Relaxed structures: OsO2

In OsO2, every Os atom was replaced by Ge or Ru. Each began in the structure of OsO2, and the atoms and the lattice relaxed within its symmetry.

GeO2 (P42/mnm), held on the lattice of OsO2, relaxed in PBEsol (VASP):
{"group": "P4_2/mnm", "cell": {"a": 4.472, "c": 3.192}, "sites": [["Ge", "2a", 0, 0, 0], ["O", "4f", 0.1942, 0.8058, 0.5]]}

GeO2 (P42/mnm), held on the lattice of OsO2, relaxed in PBE (GPAW):
{"group": "P4_2/mnm", "cell": {"a": 4.501, "c": 3.195}, "sites": [["Ge", "2a", 0, 0, 0], ["O", "4f", 0.1937, 0.8063, 0.5]]}

GeO2 (P42/mnm), held on the lattice of OsO2, relaxed in LDA (SIESTA):
{"group": "P4_2/mnm", "cell": {"a": 4.424, "c": 3.168}, "sites": [["Ge", "2a", 0, 0, 0], ["O", "4f", 0.1937, 0.8063, 0.5]]}
